Relaxed structures: BaMgAu2Ga

Films of BaMgAu2Ga with (100) faces were cut to different thicknesses. Each has the bulk's composition, and bare surfaces. The in-plane lattice was held at the bulk's, and all atoms relaxed.

BaMgAu2Ga (I-4m2), relaxed in r2SCAN:
{"group": "I-4m2", "cell": {"a": 4.457, "c": 12.092}, "sites": [["Au", "4e", 0, 0, 0.376], ["Ba", "2a", 0, 0, 0], ["Ga", "2d", 0, 0.5, 0.75], ["Mg", "2c", 0, 0.5, 0.25]]}

BaMgAu2Ga (I-4m2), relaxed in PBEsol:
{"group": "I-4m2", "cell": {"a": 4.425, "c": 11.892}, "sites": [["Au", "4e", 0, 0, 0.379], ["Ba", "2a", 0, 0, 0], ["Ga", "2d", 0, 0.5, 0.75], ["Mg", "2c", 0, 0.5, 0.25]]}

The (100) surface of BaMgAu2Ga (I-4m2), 4.4 Å film, relaxed in r2SCAN:
10
Lattice="4.4561 0 0 0 12.0923 0 0 0 15.2126" pbc="T T F"
Mg 0 2.602 6.03
Ba 2.228 6.52 6.282
Au 2.228 1.15 6.59
Ga 0 9.374 7.277
Au 2.228 10.585 7.382
Au 0 4.539 7.831
Ga 2.228 3.328 7.935
Au 0 7.196 8.622
Ba 0 0.474 8.93
Mg 2.228 8.648 9.182

The (100) surface of BaMgAu2Ga (I-4m2), 4.4 Å film, relaxed in PBEsol:
10
Lattice="4.4254 0 0 0 11.8922 0 0 0 15.2126" pbc="T T F"
Mg 0 2.587 6.01
Ba 2.213 6.417 6.359
Au 2.213 1.127 6.555
Ga 0 9.198 7.236
Au 2.213 10.402 7.313
Au 0 4.456 7.9
Ga 2.213 3.252 7.977
Au 0 7.073 8.657
Ba 0 0.471 8.854
Mg 2.213 8.533 9.203

The (100) surface of BaMgAu2Ga (I-4m2), 6.6 Å film, relaxed in r2SCAN:
15
Lattice="4.4561 0 0 0 12.0923 0 0 0 17.4251" pbc="T T F"
Ba 2.228 6.144 6.531
Mg 0 2.922 6.6
Ga 0 9.137 6.624
Au 2.228 10.577 6.57
Au 2.228 1.368 6.755
Ga 2.228 3.187 8.713
Au 0 4.658 8.713
Au 0 7.517 8.713
Mg 2.228 9.056 8.713
Ba 0 12.023 8.713
Au 2.228 1.368 10.67
Mg 0 2.922 10.825
Ga 0 9.137 10.801
Ba 2.228 6.144 10.894
Au 2.228 10.577 10.855

The (100) surface of BaMgAu2Ga (I-4m2), 6.6 Å film, relaxed in PBEsol:
15
Lattice="4.4254 0 0 0 11.8922 0 0 0 17.4251" pbc="T T F"
Mg 0 2.869 6.583
Ba 2.213 6.034 6.575
Ga 0 9.001 6.615
Au 2.213 10.418 6.555
Au 2.213 1.322 6.771
Ga 2.213 3.119 8.713
Au 0 4.589 8.713
Au 0 7.39 8.713
Mg 2.213 8.92 8.713
Ba 0 11.831 8.713
Au 2.213 1.322 10.654
Mg 0 2.869 10.842
Ba 2.213 6.034 10.85
Ga 0 9.001 10.81
Au 2.213 10.418 10.87

The (100) surface of BaMgAu2Ga (I-4m2), 8.9 Å film, relaxed in r2SCAN:
20
Lattice="4.4561 0 0 0 12.0923 0 0 0 19.6377" pbc="T T F"
Mg 0 2.832 6.529
Ba 2.228 6.276 6.459
Ga 0 9.187 6.639
Au 2.228 1.263 6.747
Au 2.228 10.531 6.658
Au 0 4.637 8.493
Ga 2.228 3.089 8.656
Au 0 7.555 8.688
Ba 0 12.028 8.849
Mg 2.228 9.111 8.915
Mg 0 3.064 10.722
Ba 2.228 5.982 10.788
Au 2.228 1.508 10.95
Ga 0 9.135 10.981
Au 2.228 10.683 11.145
Au 0 7.309 12.89
Ga 2.228 3.141 12.998
Au 0 4.485 12.98
Mg 2.228 8.878 13.109
Ba 0 0.23 13.179

The (100) surface of BaMgAu2Ga (I-4m2), 8.9 Å film, relaxed in PBEsol:
20
Lattice="4.4254 0 0 0 11.8922 0 0 0 19.6377" pbc="T T F"
Mg 0 2.777 6.527
Ba 2.213 6.188 6.505
Au 2.213 10.35 6.644
Ga 0 9.024 6.65
Au 2.213 1.216 6.769
Au 0 4.59 8.493
Ga 2.213 3.044 8.651
Au 0 7.419 8.723
Ba 0 11.829 8.846
Mg 2.213 8.971 8.922
Mg 0 3.025 10.716
Ba 2.213 5.883 10.791
Au 2.213 1.473 10.914
Ga 0 8.99 10.987
Au 2.213 10.536 11.144
Au 0 7.162 12.869
Ga 2.213 3.078 12.987
Au 0 4.404 12.993
Ba 0 0.241 13.133
Mg 2.213 8.724 13.111
